Relaxed structures from a DFT study of interstitial Cl in BN (F-43m)

They can include metastable forms and reference structures, such as a clean host or a free molecule. Learned potentials proposed many of the starting structures, and made any amorphous part.

A periodic cell (B140ClN140, net moment 1 μB), relaxed in r2SCAN with forces of up to 0.15 eV/Å left:
281
Lattice="0 -10.829 -7.2194 10.829 7.2194 0 7.2194 0 10.829" pbc="T T T"
N 9.927 -4.467 -6.37
N 0.906 -9.919 -6.323
N 2.71 -8.118 -6.319
B 3.615 -9.021 -5.421
B 1.807 -7.218 -5.416
B 5.416 -7.22 -5.422
B 7.213 -5.416 -5.429
B 9.028 -3.6 -5.426
B 10.832 -1.803 -5.417
N 2.718 -9.918 -4.519
N 0.906 -8.122 -4.515
N 4.518 -8.12 -4.518
N 2.711 -6.317 -4.515
N 6.321 -6.319 -4.52
N 4.516 -4.513 -4.514
N 8.128 -4.516 -4.522
N 6.32 -2.709 -4.513
N 9.931 -2.708 -4.518
B 1.814 -9.023 -3.616
B 3.617 -7.22 -3.616
B 7.223 -7.228 -3.618
B 1.808 -5.419 -3.614
B 5.423 -5.417 -3.616
B 9.044 -5.433 -3.636
B 3.613 -3.613 -3.612
B 7.228 -3.616 -3.617
B 10.843 -3.61 -3.618
B 5.418 -1.81 -3.611
B 9.027 -1.81 -3.614
B 10.83 -0.005 -3.614
N 2.717 -8.122 -2.714
N 6.321 -8.123 -2.707
N 4.521 -6.319 -2.714
N 8.136 -6.343 -2.71
N 2.712 -4.518 -2.714
N 6.331 -4.519 -2.715
N 9.958 -4.523 -2.709
N 4.519 -2.714 -2.712
N 8.129 -2.716 -2.712
N 11.743 -2.706 -2.711
N 6.318 -0.909 -2.709
N 9.928 -0.911 -2.715
N 8.118 0.895 -2.712
N 11.735 0.895 -2.715
B 3.625 -9.011 -1.803
B 5.422 -7.216 -1.805
B 3.621 -5.419 -1.816
B 7.231 -5.419 -1.806
B 1.812 -3.617 -1.813
B 5.427 -3.616 -1.816
B 9.032 -3.618 -1.805
B 12.664 -3.57 -1.789
B 3.615 -1.817 -1.805
B 7.223 -1.812 -1.81
B 10.833 -1.813 -1.813
B 5.415 -0.01 -1.8
B 9.022 -0.011 -1.817
B 12.64 -0.008 -1.816
B 7.218 1.797 -1.805
B 10.829 1.792 -1.816
B 8.913 -7.279 -1.716
B 10.895 -5.296 -1.708
N 4.521 -8.115 -0.899
N 2.718 -6.325 -0.918
N 6.32 -6.316 -0.899
N 4.53 -4.516 -0.921
N 8.127 -4.516 -0.9
N 2.721 -2.714 -0.916
N 6.322 -2.713 -0.909
N 9.928 -2.706 -0.9
N 13.555 -2.685 -0.89
N 0.905 -0.897 -0.91
N 4.515 -0.911 -0.902
N 8.12 -0.91 -0.909
N 11.735 -0.917 -0.918
N 6.315 0.895 -0.904
N 9.923 0.884 -0.923
N 8.115 2.699 -0.915
N 11.737 2.695 -0.921
N 9.928 4.512 -0.91
N 8.05 -8.142 -0.826
N 9.919 -6.306 -0.835
N 11.757 -4.43 -0.821
B 5.408 -9.019 0.014
B 3.616 -7.217 -0.001
B 7.187 -7.219 0.04
B 5.42 -5.413 -0.003
B 9.022 -5.409 0.031
B 12.654 -5.386 0.05
B 3.636 -3.616 -0.029
B 7.221 -3.612 -0.001
B 10.834 -3.57 0.042
B 14.447 -3.595 0.016
B 1.818 -1.8 -0.028
B 5.419 -1.81 -0.004
B 9.019 -1.809 -0.003
B 12.64 -1.794 0.007
B 3.613 -0.002 -0.003
B 7.216 -0.008 -0.007
B 10.828 -0.028 -0.03
B 5.412 1.801 -0.005
B 9.014 1.787 -0.03
B 12.646 1.79 -0.031
B 7.197 3.608 -0.027
B 10.833 3.603 -0.037
B 9.017 5.425 -0.024
N 2.753 -4.518 0.846
N 11.732 0.854 0.846
N 9.912 2.686 0.844
N 8.078 4.512 0.846
N 11.749 4.521 0.842
N 6.297 -8.116 0.927
N 4.515 -6.315 0.903
N 8.109 -6.312 0.926
N 11.734 -6.303 0.925
N 6.316 -4.512 0.904
N 9.924 -4.495 0.925
N 13.547 -4.491 0.929
N 4.519 -2.71 0.893
N 8.118 -2.71 0.903
N 11.734 -2.679 0.929
N 15.34 -2.697 0.915
N 2.713 -0.903 0.892
N 6.317 -0.908 0.896
N 9.921 -0.91 0.896
N 13.542 -0.897 0.906
N 4.513 0.9 0.896
N 8.116 0.892 0.89
N 6.31 2.703 0.891
B 10.827 1.74 1.711
B 8.964 3.606 1.71
B 12.693 3.603 1.714
B 10.829 5.47 1.713
B 7.208 -9.017 1.817
B 5.404 -7.214 1.819
B 9.016 -7.216 1.82
B 3.617 -5.412 1.796
B 7.212 -5.41 1.817
B 10.827 -5.402 1.819
B 5.413 -3.609 1.804
B 9.019 -3.602 1.816
B 12.635 -3.591 1.824
B 16.242 -3.6 1.81
B 3.618 -1.803 1.796
B 7.214 -1.81 1.802
B 10.825 -1.792 1.817
B 14.437 -1.795 1.816
B 1.814 0.006 1.795
B 5.415 -0.003 1.797
B 9.014 -0.011 1.796
B 12.631 -0.004 1.799
B 7.212 1.796 1.791
N 11.81 2.613 2.464
N 9.836 4.59 2.461
N 6.312 -9.909 2.705
N 8.116 -8.117 2.717
N 6.308 -6.312 2.719
N 9.925 -6.311 2.715
N 4.508 -4.51 2.708
N 8.116 -4.508 2.717
N 11.73 -4.5 2.718
N 15.337 -4.5 2.707
N 6.312 -2.711 2.709
N 9.922 -2.7 2.717
N 13.534 -2.694 2.72
N 4.519 -0.9 2.701
N 8.111 -0.913 2.705
N 11.725 -0.893 2.716
N 15.332 -0.892 2.719
N 6.311 0.896 2.7
N 9.918 0.891 2.695
N 13.53 0.909 2.707
N 8.112 2.701 2.69
N 13.546 4.512 2.696
N 11.738 6.324 2.692
B 10.88 3.658 2.85
B 7.22 -10.805 3.587
B 9.025 -9.02 3.611
B 7.215 -7.214 3.617
B 10.829 -7.216 3.61
B 5.407 -5.41 3.616
B 9.021 -5.41 3.615
B 12.63 -5.409 3.61
B 7.213 -3.61 3.615
B 10.825 -3.602 3.617
B 14.436 -3.6 3.615
B 5.407 -1.811 3.611
B 9.014 -1.806 3.615
B 12.628 -1.794 3.619
B 16.238 -1.795 3.614
B 3.645 0.032 3.61
B 7.185 -0.033 3.611
B 10.814 0.002 3.611
B 14.428 0.009 3.616
B 8.947 1.73 3.61
B 5.423 1.81 3.606
B 12.611 1.821 3.591
B 14.436 3.617 3.61
B 12.708 5.486 3.616
Cl 10.835 3.617 4.42
N 8.12 -6.314 4.516
N 11.732 -6.314 4.511
N 6.311 -4.511 4.519
N 9.924 -4.509 4.517
N 13.533 -4.505 4.511
N 4.51 -2.706 4.519
N 8.114 -2.71 4.519
N 11.728 -2.701 4.518
N 15.337 -2.698 4.514
N 6.296 -0.922 4.518
N 9.914 -0.906 4.521
N 13.525 -0.892 4.52
N 17.142 -0.898 4.516
N 8.052 0.835 4.519
N 4.535 0.922 4.515
N 11.697 0.915 4.519
N 15.33 0.91 4.519
N 13.52 2.735 4.517
N 13.608 6.386 4.519
N 9.639 2.423 4.716
N 12.025 4.807 4.741
B 7.216 -5.415 5.417
B 10.831 -5.413 5.413
B 5.409 -3.613 5.423
B 9.02 -3.611 5.419
B 12.633 -3.606 5.415
B 7.205 -1.817 5.423
B 10.825 -1.805 5.421
B 14.434 -1.8 5.417
B 5.415 0.001 5.424
B 8.993 -0.037 5.434
B 12.623 0.008 5.422
B 16.238 0.002 5.417
B 7.185 1.783 5.432
B 14.427 1.81 5.422
B 14.474 5.44 5.436
B 10.762 1.696 5.507
B 12.746 3.676 5.515
N 8.12 -4.515 6.319
N 6.31 -2.714 6.327
N 9.924 -2.71 6.321
N 8.104 -0.922 6.333
N 11.727 -0.906 6.325
N 15.339 -0.904 6.317
N 6.303 0.895 6.335
N 13.527 0.906 6.324
N 17.144 0.9 6.317
N 15.34 2.706 6.328
N 15.355 6.33 6.337
N 9.899 0.831 6.394
N 11.734 2.703 6.387
N 13.611 4.538 6.402
B 7.217 -3.617 7.223
B 9.019 -1.818 7.229
B 7.211 -0.006 7.234
B 14.436 -0.003 7.218
B 12.631 1.802 7.249
B 16.242 1.798 7.221
B 16.25 5.416 7.235
B 10.822 -0.034 7.258
B 9.001 1.786 7.266
B 10.825 3.614 7.263
B 14.47 3.614 7.263
N 8.12 -2.716 8.125
N 6.315 -0.901 8.133
N 9.924 -0.925 8.141
N 8.108 0.894 8.145
N 11.73 0.888 8.141
N 9.915 2.702 8.147
N 13.542 2.705 8.139
N 17.146 2.7 8.122
N 15.359 4.516 8.148
B 7.221 -1.805 9.024
B 9.023 -0.006 9.032
B 10.826 1.799 9.035
B 12.632 3.613 9.03
B 16.249 3.606 9.028
B 14.442 5.423 9.036
N 9.925 0.9 9.931
N 11.729 2.708 9.928
N 13.525 4.517 9.92

A periodic cell (B140ClN140, charge +2, net moment 1 μB), relaxed in r2SCAN with forces of up to 0.13 eV/Å left:
281
Lattice="0 -10.829 -7.2194 10.829 7.2194 0 7.2194 0 10.829" pbc="T T T"
B 10.794 -3.533 -7.145
N 0.911 -9.886 -6.275
N 2.719 -8.112 -6.307
N 9.907 -4.507 -6.316
B 3.621 -9.02 -5.403
B 1.81 -7.22 -5.413
B 5.415 -7.222 -5.406
B 7.194 -5.411 -5.387
B 9.005 -3.595 -5.398
B 10.821 -1.779 -5.388
N 2.717 -9.916 -4.494
N 0.903 -8.111 -4.501
N 4.52 -8.126 -4.504
N 2.719 -6.329 -4.516
N 6.314 -6.322 -4.498
N 4.532 -4.523 -4.517
N 8.116 -4.508 -4.505
N 6.319 -2.706 -4.512
N 9.92 -2.7 -4.507
B 1.805 -9.017 -3.598
B 3.621 -7.23 -3.604
B 7.225 -7.223 -3.601
B 1.824 -5.452 -3.625
B 5.427 -5.425 -3.6
B 9.022 -5.411 -3.605
B 3.659 -3.63 -3.627
B 7.22 -3.607 -3.602
B 10.822 -3.604 -3.604
B 5.428 -1.805 -3.615
B 9.017 -1.801 -3.604
B 10.824 0.002 -3.606
N 2.711 -8.12 -2.701
N 6.33 -8.134 -2.699
N 4.535 -6.339 -2.7
N 8.126 -6.32 -2.704
N 2.78 -4.58 -2.721
N 6.324 -4.516 -2.702
N 9.924 -4.51 -2.709
N 4.532 -2.716 -2.711
N 8.12 -2.705 -2.704
N 11.726 -2.702 -2.708
N 6.319 -0.904 -2.708
N 9.923 -0.898 -2.707
N 8.113 0.898 -2.712
N 11.733 0.906 -2.709
B 3.611 -9.023 -1.8
B 5.432 -7.232 -1.799
B 3.655 -5.455 -1.799
B 7.227 -5.419 -1.8
B 10.824 -5.413 -1.809
B 1.924 -3.75 -1.829
B 5.434 -3.618 -1.799
B 9.023 -3.608 -1.802
B 12.622 -3.607 -1.809
B 3.664 -1.809 -1.801
B 7.223 -1.805 -1.802
B 10.824 -1.802 -1.804
B 5.424 -0.002 -1.805
B 9.019 -0.002 -1.807
B 12.636 -0.002 -1.801
B 7.191 1.781 -1.81
B 10.822 1.797 -1.813
N 4.517 -8.124 -0.898
N 8.128 -8.131 -0.897
N 2.714 -6.319 -0.9
N 6.328 -6.326 -0.896
N 9.927 -6.317 -0.905
N 4.533 -4.526 -0.896
N 8.125 -4.514 -0.901
N 11.724 -4.51 -0.908
N 2.769 -2.717 -0.89
N 6.325 -2.709 -0.898
N 9.925 -2.705 -0.904
N 13.524 -2.702 -0.907
N 4.531 -0.9 -0.892
N 8.123 -0.901 -0.901
N 11.727 -0.897 -0.904
N 6.31 0.894 -0.9
N 9.923 0.908 -0.907
N 8.074 2.673 -0.905
N 11.736 2.721 -0.927
N 9.692 4.457 -0.85
N 1.117 -0.635 -0.642
B 5.41 -9.018 0.004
B 3.611 -7.221 0.005
B 7.228 -7.223 0.004
B 5.432 -5.423 0.007
B 9.027 -5.415 -0.001
B 12.618 -5.414 -0.011
B 3.654 -3.629 0.02
B 7.228 -3.613 0.004
B 10.824 -3.608 -0.003
B 14.406 -3.6 -0.012
B 5.435 -1.808 0.011
B 9.025 -1.805 0
B 12.623 -1.798 -0.002
B 3.661 0.018 0.023
B 7.223 -0.004 0.003
B 10.826 0.002 -0.002
B 5.424 1.808 0.006
B 9.015 1.797 -0.002
B 12.643 1.8 0.006
B 7.191 3.603 0.01
B 10.824 3.612 -0.002
B 1.926 -1.778 0.144
B 8.904 5.436 0.072
N 6.319 -8.127 0.907
N 4.517 -6.32 0.904
N 8.127 -6.322 0.904
N 11.729 -6.317 0.896
N 2.713 -4.511 0.901
N 6.328 -4.518 0.908
N 9.927 -4.513 0.901
N 13.519 -4.507 0.894
N 4.534 -2.71 0.918
N 8.126 -2.708 0.905
N 11.725 -2.703 0.899
N 15.296 -2.674 0.902
N 6.327 -0.904 0.911
N 9.926 -0.898 0.9
N 13.522 -0.889 0.901
N 4.534 0.909 0.918
N 8.124 0.903 0.904
N 11.727 0.914 0.896
N 6.315 2.706 0.911
N 9.926 2.719 0.892
N 8.076 4.514 0.937
N 11.736 4.54 0.89
N 2.781 -0.885 0.974
B 7.217 -9.017 1.812
B 5.415 -7.218 1.807
B 9.03 -7.218 1.802
B 3.615 -5.419 1.807
B 7.227 -5.419 1.806
B 10.828 -5.414 1.799
B 5.431 -3.618 1.813
B 9.027 -3.611 1.803
B 12.62 -3.602 1.8
B 16.128 -3.536 1.823
B 3.656 -1.808 1.847
B 7.229 -1.809 1.809
B 10.826 -1.8 1.801
B 14.41 -1.777 1.805
B 1.823 0.02 1.845
B 5.435 0 1.819
B 9.027 0 1.805
B 12.627 0.01 1.803
B 7.225 1.803 1.811
B 10.828 1.809 1.802
B 9.017 3.613 1.815
B 12.642 3.605 1.81
B 10.822 5.425 1.814
N 6.298 -9.924 2.71
N 8.127 -8.127 2.711
N 6.319 -6.321 2.707
N 9.932 -6.321 2.704
N 4.515 -4.516 2.706
N 8.127 -4.517 2.708
N 11.73 -4.513 2.702
N 15.283 -4.49 2.723
N 6.327 -2.712 2.714
N 9.929 -2.707 2.705
N 13.523 -2.695 2.703
N 4.538 -0.902 2.732
N 8.128 -0.904 2.711
N 11.728 -0.895 2.702
N 15.334 -0.896 2.708
N 6.329 0.901 2.717
N 9.928 0.908 2.703
N 13.534 0.907 2.704
N 8.126 2.706 2.711
N 11.73 2.714 2.699
N 9.925 4.517 2.703
N 13.541 4.511 2.708
N 11.729 6.325 2.705
B 9.045 -8.989 3.628
B 7.218 -7.222 3.607
B 10.839 -7.212 3.611
B 5.413 -5.42 3.605
B 9.029 -5.423 3.6
B 12.625 -5.41 3.612
B 7.225 -3.618 3.606
B 10.836 -3.61 3.598
B 14.4 -3.587 3.625
B 5.428 -1.811 3.619
B 9.031 -1.806 3.605
B 12.634 -1.795 3.599
B 16.224 -1.788 3.621
B 3.618 0.001 3.62
B 7.23 -0.005 3.614
B 10.831 0.006 3.602
B 14.434 0.006 3.608
B 5.425 1.801 3.616
B 9.029 1.804 3.611
B 12.632 1.806 3.605
B 10.827 3.612 3.607
B 14.438 3.601 3.607
B 12.628 5.414 3.607
N 8.125 -6.329 4.503
N 11.737 -6.317 4.515
N 6.316 -4.52 4.507
N 9.937 -4.524 4.498
N 13.525 -4.509 4.519
N 4.507 -2.713 4.507
N 8.129 -2.716 4.513
N 11.748 -2.706 4.492
N 15.329 -2.7 4.516
N 6.326 -0.909 4.523
N 9.934 -0.902 4.508
N 13.536 -0.897 4.507
N 17.141 -0.899 4.516
N 4.518 0.903 4.519
N 8.129 0.895 4.519
N 11.731 0.905 4.506
N 15.338 0.902 4.508
N 9.928 2.707 4.509
N 13.531 2.705 4.505
N 11.726 4.513 4.504
N 13.523 6.318 4.501
B 7.214 -5.441 5.39
B 10.839 -5.42 5.411
B 5.398 -3.626 5.397
B 9.046 -3.63 5.378
B 12.639 -3.607 5.412
B 7.221 -1.817 5.408
B 10.87 -1.804 5.376
B 14.432 -1.797 5.417
B 5.412 -0.004 5.41
B 9.037 0.002 5.409
B 12.64 0.005 5.405
B 16.234 0 5.413
B 7.229 1.798 5.419
B 10.832 1.807 5.407
B 14.431 1.799 5.404
B 9.029 3.608 5.415
B 12.622 3.606 5.403
B 14.408 5.409 5.387
N 8.132 -4.554 6.278
N 6.298 -2.713 6.313
N 9.999 -2.725 6.252
N 8.129 -0.93 6.331
N 11.746 -0.901 6.306
N 15.337 -0.901 6.316
N 6.322 0.89 6.329
N 9.933 0.898 6.318
N 13.535 0.902 6.31
N 17.14 0.899 6.313
N 11.727 2.705 6.31
N 15.328 2.701 6.308
N 13.516 4.508 6.301
N 15.295 6.315 6.281
B 7.183 -3.684 7.144
B 9.136 -1.835 7.087
B 16.127 5.393 7.143
B 7.221 -0.004 7.222
B 10.863 0.012 7.204
B 14.435 -0.003 7.215
B 9.036 1.808 7.214
B 12.633 1.803 7.208
B 16.224 1.789 7.206
B 10.828 3.612 7.211
B 14.398 3.592 7.195
N 8.334 -2.966 7.856
N 9.975 -0.901 8.118
N 6.099 -0.849 8.063
N 8.128 0.887 8.148
N 11.743 0.907 8.119
N 9.934 2.707 8.121
N 13.522 2.7 8.114
N 17.125 2.706 8.118
N 15.28 4.494 8.099
B 10.87 1.84 9.023
B 16.122 3.538 9.004
B 12.632 3.615 9.019
B 14.388 5.419 9.02
B 17.28 5.415 9.021
Cl 8.067 -1.834 9.06
B 9.138 0.133 9.053
N 10 0.967 9.944
N 11.751 2.724 9.929
N 13.527 4.515 9.928

A periodic cell (B64ClN64, charge -1), relaxed in r2SCAN with forces of up to 0.26 eV/Å left:
129
Lattice="-7.2194 0 7.2194 0 7.2194 7.2194 -7.2194 7.2194 0" pbc="T T T"
Cl -7.193 7.261 0.722
N -2.711 2.709 2.693
N -4.526 4.525 2.693
N -6.323 6.326 2.751
N -8.128 8.131 2.751
B -1.811 1.808 3.619
B -3.62 3.615 3.594
B -5.427 5.424 3.619
B -7.227 7.228 3.634
N -4.521 2.714 4.493
N -6.324 4.516 4.511
N -2.72 4.516 4.492
N -8.136 6.319 4.524
N -4.516 6.321 4.513
N -9.939 8.131 4.511
N -6.317 8.138 4.525
N -8.133 9.938 4.512
B -3.619 1.81 5.409
B -5.425 3.616 5.409
B -1.819 3.616 5.406
B -7.227 5.416 5.416
B -3.619 5.417 5.406
B -9.039 7.227 5.415
B -5.417 7.226 5.416
B -7.228 9.038 5.416
N -6.322 2.722 6.308
N -8.129 4.516 6.313
N -4.52 4.518 6.305
N -9.939 6.326 6.313
N -6.324 6.323 6.313
N -2.72 6.318 6.3
N -11.733 8.132 6.308
N -8.131 8.131 6.312
N -4.515 8.128 6.313
N -9.937 9.934 6.304
N -6.326 9.939 6.313
N -8.137 11.734 6.3
B -5.38 1.855 7.228
B -7.216 3.609 7.209
B -3.619 3.617 7.22
B -9.035 5.42 7.211
B -5.418 5.417 7.212
B -1.865 5.37 7.221
B -10.846 7.238 7.208
B -7.228 7.227 7.212
B -3.608 7.216 7.209
B -9.038 9.036 7.212
B -5.42 9.034 7.212
B -7.238 10.846 7.208
N -8.1 2.697 8.111
N -9.937 4.518 8.108
N -6.318 4.518 8.114
N -8.131 6.323 8.109
N -4.517 6.318 8.112
N -11.758 6.354 8.11
N -9.937 8.136 8.114
N -6.324 8.131 8.108
N -2.699 8.102 8.11
N -8.136 9.937 8.112
N -4.518 9.937 8.107
N -11.69 9.984 8.122
N -9.979 11.694 8.117
N -6.352 11.755 8.109
N -8.406 13.268 8.317
N -13.238 8.436 8.39
B -9.027 3.604 9.006
B -5.403 3.638 9.033
B -10.851 5.428 9.006
B -7.225 5.416 9.009
B -3.632 5.407 9.03
B -9.039 7.229 9.009
B -5.417 7.225 9.01
B -7.23 9.037 9.009
B -3.605 9.025 9.006
B -10.817 9.052 9.034
B -9.047 10.823 9.029
B -5.429 10.85 9.006
B -12.549 7.297 9.11
B -14.376 9.125 9.11
B -7.292 12.564 9.085
B -9.109 14.382 9.085
N -8.133 4.511 9.903
N -9.943 6.322 9.903
N -6.322 6.319 9.9
N -8.136 8.133 9.9
N -4.51 8.131 9.9
N -9.931 9.938 9.93
N -6.324 9.944 9.9
N -11.736 11.743 9.93
N -11.674 8.146 9.99
N -13.528 10.001 9.99
N -8.142 11.69 9.974
N -9.984 13.532 9.974
B -7.224 3.629 10.834
B -9.041 5.414 10.793
B -5.418 5.424 10.817
B -10.826 7.231 10.834
B -7.226 7.228 10.783
B -3.626 7.223 10.831
B -9.031 9.037 10.817
B -5.418 9.036 10.787
B -10.834 10.84 10.837
B -7.232 10.828 10.831
B -12.623 9.051 10.862
B -9.046 12.628 10.855
N -6.315 8.14 11.641
N -8.145 6.31 11.668
N -9.962 8.126 11.69
N -11.73 9.943 11.746
N -8.124 9.96 11.692
N -13.548 11.712 11.69
N -9.939 11.735 11.743
N -11.715 13.551 11.692
B -7.226 5.369 12.558
B -9.085 7.228 12.559
B -5.412 7.232 12.589
B -10.832 9.03 12.63
B -7.223 9.044 12.589
B -12.644 10.842 12.63
B -9.026 10.831 12.627
B -10.843 12.648 12.627
N -8.258 8.211 13.284
N -13.464 13.415 13.284
N -9.933 9.934 13.531
N -11.74 11.741 13.531
B -7.11 7.345 13.634
B -9.01 9.003 14.398
B -10.837 10.837 14.426
B -12.671 12.664 14.398

A periodic cell (B64ClN64, net moment 1 μB), relaxed in r2SCAN with forces of up to 0.19 eV/Å left:
129
Lattice="-7.2194 0 7.2194 0 7.2194 7.2194 -7.2194 7.2194 0" pbc="T T T"
B -5.399 3.619 1.796
B -5.453 7.216 1.788
N -2.712 2.717 2.697
N -4.511 4.525 2.697
N -6.34 6.317 2.697
N -8.134 8.129 2.697
B -5.384 1.814 3.604
B -1.814 1.813 3.603
B -3.608 3.623 3.603
B -5.411 5.434 3.605
B -7.237 7.222 3.603
B -3.696 7.177 3.598
B -5.461 9.031 3.602
B -7.137 3.721 3.663
N -4.499 2.723 4.512
N -2.709 4.526 4.503
N -6.26 4.58 4.522
N -8.131 6.323 4.51
N -4.548 6.304 4.503
N -9.931 8.128 4.505
N -6.341 8.126 4.507
N -8.134 9.936 4.504
B -3.608 1.812 5.413
B -5.383 3.635 5.425
B -1.812 3.62 5.409
B -7.217 5.443 5.425
B -3.612 5.426 5.406
B -12.618 7.225 5.41
B -9.036 7.224 5.411
B -5.434 7.226 5.411
B -7.237 9.032 5.412
B -5.454 10.846 5.418
B -7.137 1.873 5.512
B -9.028 3.677 5.467
B -3.692 9.031 5.452
N -4.497 4.529 6.318
N -9.941 6.323 6.309
N -6.317 6.327 6.31
N -2.708 6.33 6.304
N -11.73 8.128 6.314
N -8.132 8.124 6.311
N -4.549 8.132 6.332
N -9.929 9.934 6.313
N -6.34 9.936 6.317
N -8.134 11.742 6.31
N -6.259 2.733 6.369
N -8.131 4.566 6.353
B -5.411 1.815 7.224
B -7.217 3.636 7.232
B -3.612 3.616 7.215
B -9.031 5.422 7.212
B -5.409 5.424 7.213
B -1.814 5.423 7.213
B -10.844 7.222 7.21
B -7.219 7.212 7.196
B -3.612 7.231 7.211
B -9.037 9.022 7.218
B -5.415 9.03 7.206
B -7.235 10.835 7.222
B -5.432 12.641 7.212
N -8.131 2.722 8.11
N -9.94 4.52 8.111
N -6.317 4.522 8.114
N -11.752 6.321 8.11
N -8.132 6.282 8.07
N -4.499 6.319 8.107
N -13.558 8.128 8.106
N -9.948 8.124 8.109
N -6.269 8.114 8.063
N -2.709 8.131 8.108
N -11.767 9.934 8.091
N -8.132 9.909 8.128
N -4.512 9.935 8.108
N -9.928 11.736 8.118
N -6.33 11.735 8.117
N -8.133 13.542 8.111
B -7.151 8.975 8.921
B -7.237 1.813 9.012
B -9.036 3.621 9.014
B -5.434 3.622 9.015
B -10.844 5.419 9.012
B -7.219 5.406 9.001
B -3.612 5.422 9.02
B -9.037 7.164 8.954
B -5.387 7.213 9.004
B -1.812 7.226 9.015
B -10.916 9.029 8.967
B -3.608 9.033 9.012
B -9.052 10.816 9.036
B -7.235 12.632 9.02
N -7.947 7.86 9.648
N -10.164 10.008 9.827
N -8.132 4.523 9.911
N -9.947 6.321 9.912
N -6.269 6.274 9.903
N -11.793 8.115 9.903
N -4.499 8.123 9.911
N -13.56 9.939 9.913
N -6.263 9.942 9.912
N -8.131 11.723 9.946
N -11.768 11.764 9.919
N -9.928 13.54 9.919
B -7.237 3.623 10.821
B -9.037 5.428 10.812
B -5.414 5.415 10.82
B -7.15 7.13 10.765
B -3.608 7.222 10.822
Cl -8.217 9.044 10.838
B -10.913 10.883 10.82
B -9.036 12.637 10.832
B -9.785 9.102 10.89
N -8.132 6.339 11.696
N -6.261 8.122 11.731
N -11.8 9.947 11.734
N -13.559 11.747 11.724
N -9.944 11.742 11.724
N -11.731 13.538 11.723
N -10.163 8.04 11.795
N -7.906 10.221 12.009
B -7.235 5.432 12.625
B -9.05 7.246 12.606
B -10.842 12.643 12.629
N -8.13 8.158 13.511
N -9.943 9.936 13.53
N -11.752 11.74 13.528
N -13.55 13.548 13.523
B -7.234 7.23 14.423
B -9.035 9.042 14.427
B -10.842 10.839 14.433

A periodic cell (B64ClN64, charge +2, net moment 1 μB), relaxed in HSE06:
129
Lattice="-7.2194 0 7.2194 0 7.2194 7.2194 -7.2194 7.2194 0" pbc="T T T"
B -1.804 1.812 0.012
B -0.024 0.071 0.067
B -1.806 0.011 1.813
B -3.607 1.805 1.807
B -5.404 3.605 1.805
B -1.804 3.6 1.799
B -7.21 5.424 1.809
N -2.708 2.704 2.702
N -4.513 4.51 2.698
N -6.307 6.324 2.702
N -8.114 8.125 2.703
B -0.027 3.547 3.545
B -1.898 5.394 3.545
B -5.406 1.805 3.605
B -1.806 1.798 3.6
B -7.204 3.612 3.61
B -3.635 3.594 3.593
B -9 5.419 3.607
B -5.414 5.414 3.608
B -10.794 7.232 3.6
B -7.211 7.221 3.609
B -3.612 7.221 3.61
N -4.514 2.701 4.507
N -6.308 4.513 4.509
N -2.753 4.497 4.492
N -8.105 6.32 4.509
N -4.515 6.321 4.508
N -9.909 8.126 4.508
N -6.307 8.127 4.505
N -8.128 9.929 4.508
B -7.21 1.811 5.422
B -1.903 3.547 5.394
B -8.999 3.608 5.418
B -5.414 3.609 5.413
B -10.765 5.416 5.416
B -7.207 5.416 5.415
B -3.645 5.416 5.414
B -0.763 5.418 5.409
B -9 7.224 5.412
B -5.414 7.223 5.417
B -12.517 7.348 5.439
B -1.894 7.282 5.437
B -10.806 9.037 5.41
B -7.212 9.021 5.406
N -6.307 2.706 6.32
N -8.105 4.512 6.317
N -4.515 4.512 6.317
N -9.894 6.324 6.321
N -6.308 6.32 6.316
N -2.751 6.336 6.331
N -8.103 8.129 6.313
N -4.512 8.13 6.319
N -11.659 8.177 6.33
N -9.941 9.909 6.315
N -6.302 9.941 6.29
N -8.336 11.673 6.363
B -10.785 3.596 7.236
B -7.21 3.61 7.221
B -3.614 3.611 7.22
B -8.999 5.413 7.223
B -5.414 5.418 7.222
B -10.771 7.237 7.234
B -7.204 7.221 7.219
B -3.634 7.237 7.237
B -9.003 9.026 7.216
B -5.404 9.025 7.226
B -12.61 9.051 7.228
B -7.209 10.834 7.214
B -1.899 5.436 7.28
B -12.503 5.439 7.356
N -8.113 2.705 8.123
N -9.905 4.51 8.127
N -6.307 4.509 8.124
N -8.103 6.317 8.125
N -4.513 6.322 8.128
N -9.89 8.132 8.128
N -6.306 8.125 8.122
N -2.707 8.126 8.124
N -13.517 8.151 8.149
N -11.714 9.929 8.121
N -8.099 9.936 8.112
N -4.503 9.929 8.119
N -9.939 11.735 8.138
N -6.301 11.759 8.106
N -8.125 13.539 8.116
N -11.655 6.335 8.178
B -10.802 5.41 9.039
B -7.212 5.408 9.019
B -9.002 7.218 9.024
B -5.406 7.225 9.026
B -14.436 9.026 9.027
B -10.803 9.027 9.025
B -7.201 9.026 9.024
B -12.61 10.824 9.002
B -9.002 10.834 9.025
B -10.806 12.641 9.014
B -12.609 7.23 9.051
N -8.127 4.51 9.925
N -9.937 6.318 9.908
N -6.305 6.295 9.939
N -11.712 8.124 9.926
N -8.099 8.116 9.932
N -4.505 8.12 9.928
N -13.518 9.903 9.901
N -9.891 9.922 9.918
N -6.307 9.926 9.923
N -11.662 11.72 9.875
N -8.103 11.736 9.919
N -9.909 13.54 9.921
B -12.522 12.612 10.708
B -7.207 7.217 10.831
B -12.61 9.001 10.822
B -9.001 9.027 10.832
B -10.772 10.818 10.815
N -13.32 11.488 11.475
N -8.316 6.368 11.668
N -9.935 8.139 11.731
N -11.658 9.875 11.715
N -8.103 9.924 11.732
N -9.894 11.728 11.725
N -11.679 13.54 11.729
N -6.305 8.108 11.754
B -10.803 9.012 12.641
B -12.509 10.699 12.612
Cl -13.585 12.595 12.697
N -8.124 8.121 13.537
N -9.905 9.921 13.538
N -11.657 11.724 13.546
N -13.307 13.803 13.788
